Sc4SnSe2S (Imma)

Sc4SnSe2S was modelled from Sc4GeSe3 (Cmmm) by replacing Ge by Sn, then replacing 33.3% of the Se by S in an ordered pattern.

r2SCAN: meta-GGA DFT (our DFT code), gave the structure
HSE06: hybrid DFT (our DFT code), relaxed for itself
PBEsol: plane-wave DFT (our DFT code), relaxed for itself

Computing times, on virtual CPUs of a shared AMD EPYC server
Method | k-points | One run
r2SCAN (our DFT code) | 5×5×5 | 2.1 min on 1 CPU
r2SCAN (VASP) | 5×5×5 | not given
PBEsol (our DFT code) | 5×5×5 | 70 s on 1 CPU
r2SCAN+SOC (our DFT code) | 5×5×5 | 1.7 min on 4 CPUs
HSE06 (our DFT code) | 5×5×5 | 86 s on 8 CPUs
HISS (our DFT code) | 5×5×5 | 95 s on 8 CPUs
One run is the wall time to compute the 16-atom cell from scratch, at fixed geometry with those k-points, plus any analysis of its bands, orbitals and charges, which differs between methods.

The formation energy's elemental references include the S8 molecule. HSE06 tends to make a metal's bands too wide and its moments too large, so a GGA is often nearer to measurement. The density of states is a broadened average over interpolated bands, and can be 20% or more from the value at the Fermi level itself. The k-mesh alone can make changes of about 3% in the density of states, so its trend here is hardly resolved.

Method | Formation energy (eV/atom) | Volume per atom (Å³) | Bulk modulus (GPa) | Density of states within 0.4 eV of E_F (states/eV per atom)
r2SCAN | −1.579 | 21.08 | n/a | 0.44
HSE06 | −1.514 | 20.88 | n/a | 0.35
PBEsol | −1.456 | 20.27 | 85 | 0.46

It has no band gap in r2SCAN, and the states at the Fermi level are mainly Sc d. It has none in HSE06 or HISS either.

At 0 K, the machine-learned potential PET-MAD-S 1.6 finds no imaginary vibration at the zone centre. Its r2SCAN energy of mixing from Sc4SnSe3 and Sc4SnS3 in the Cmmm structure is +19 meV/atom.

The crystal is orthorhombic (Imma). Its primitive cell in fractional coordinates:
a, b, c = 7.759, 7.817, 7.817 Å; α, β, γ = 90.15°, 60.25°, 60.25°
Sc 0.7575 0.2425 0.2425
Sc 0.2583 0.2417 0.2417
Sc 0.2417 0.7583 0.7583
Sc 0.7425 0.7575 0.7575
Sc 0.75 0.7525 0.2475
Sc 0.25 0.7525 0.2475
Sc 0.75 0.2475 0.7525
Sc 0.25 0.2475 0.7525
Sn 0.75 0.5 0.5
Sn 0.25 0.5 0.5
Se 0.25 0 0
Se 0.75 0 0
Se 0.25 0 0.5
Se 0.25 0.5 0
S 0.75 0 0.5
S 0.75 0.5 0